Relaxed structures: NaSi2N3

Shear strain was applied to NaSi2N3 between [100] and [001]. The strain is the decrease of the right angle between them, in hundredths of a radian. Only the atoms relaxed in the strained cells.

NaSi2N3 (Cmc21), +1.12% shear strain between [100] and [001], relaxed in PBEsol (ABINIT):
{"group": "Cc", "cell": {"a": 9.488, "b": 5.498, "c": 4.879, "beta": 90.64}, "sites": [["N", "4a", 0.2189, 0.1253, 0.86], ["N", "4a", 0.2808, 0.3742, 0.3596], ["N", "4a", 0.4998, 0.2728, 0.9683], ["Na", "4a", 0.0004, 0.3364, 0.9854], ["Si", "4a", 0.1707, 0.1538, 0.5114], ["Si", "4a", 0.3294, 0.3462, 0.0123]]}

NaSi2N3 (Cmc21), +2.25% shear strain between [100] and [001], relaxed in PBEsol (ABINIT):
{"group": "Cc", "cell": {"a": 9.488, "b": 5.498, "c": 4.879, "beta": 91.29}, "sites": [["N", "4a", 0.2188, 0.125, 0.8602], ["N", "4a", 0.2806, 0.3739, 0.3594], ["N", "4a", 0.4995, 0.2729, 0.9683], ["Na", "4a", 0.0009, 0.3365, 0.9854], ["Si", "4a", 0.1707, 0.1538, 0.5109], ["Si", "4a", 0.3294, 0.3463, 0.0128]]}

NaSi2N3 (Cmc21), +3.38% shear strain between [100] and [001], relaxed in PBEsol (ABINIT):
{"group": "Cc", "cell": {"a": 9.489, "b": 5.498, "c": 4.879, "beta": 91.94}, "sites": [["N", "4a", 0.2188, 0.1247, 0.8603], ["N", "4a", 0.2805, 0.3736, 0.3593], ["N", "4a", 0.4993, 0.2731, 0.9681], ["Na", "4a", 0.0013, 0.3367, 0.9855], ["Si", "4a", 0.1707, 0.1537, 0.5105], ["Si", "4a", 0.3295, 0.3464, 0.0133]]}
